Relaxed structures: InGaAl4P6

One point defect at a time was put into InGaAl4P6: P vacancy (next to 4 Al); Li interstitial. The perfect cell has 24 atoms. Its lattice was held, and the atoms relaxed.

A neutral P vacancy (next to 4 Al) in InGaAl4P6 (C222), 24-atom cell, spin-polarized, relaxed in PBEsol (VASP):
23
Lattice="7.8321 -0.0003 0 -0.0003 7.8321 0 -1.9579 -1.9579 8.2696" pbc="T T T"
Ga 5.905 1.927 0
Ga 1.929 5.903 0
In 1.889 1.895 0.076
P 5.914 3.861 1.415
P 5.855 0.08 1.493
P 1.944 4.024 1.455
P 1.807 -0.164 1.579
Al 3.855 -0.003 2.782
Al 0.002 3.859 2.809
Al 3.934 3.928 2.755
Al -0.161 -0.243 3.042
P 3.892 1.982 4.135
P 3.985 5.87 4.118
P 0.004 1.889 4.152
Al 6.117 6.035 5.228
Al 1.946 1.94 5.515
Al 5.876 2.019 5.488
Al 2.015 5.872 5.46
P 6.037 4.067 6.69
P 5.794 0.019 6.777
P 1.849 3.93 6.815
P 2.013 -0.04 6.855
In 3.979 3.985 8.194

A neutral Li interstitial in InGaAl4P6 (C222), 24-atom cell, relaxed in PBEsol (VASP):
25
Lattice="7.8321 -0.0003 0 -0.0003 7.8321 0 -1.9579 -1.9579 8.2696" pbc="T T T"
In 1.887 1.897 0.004
Ga 5.898 1.934 0
Li 3.918 3.914 0
Ga 1.929 5.902 0
P 1.97 -0.114 1.474
P 5.874 0.114 1.478
P 5.885 3.838 1.454
P 1.952 4.002 1.458
Al 0.009 -0.003 2.783
Al 3.916 -0.003 2.81
Al -0.005 3.923 2.822
Al 3.92 3.921 2.833
P 0.007 1.941 4.12
P 3.911 1.963 4.135
P -0.017 5.891 4.135
P 3.933 5.866 4.149
Al 1.953 1.954 5.437
Al 1.951 5.879 5.448
Al 5.877 1.958 5.46
Al 5.877 5.865 5.486
P 2.035 -0.011 6.816
P 5.76 0 6.792
P 1.872 3.922 6.811
P 5.988 3.904 6.796
In 3.977 3.987 8.266
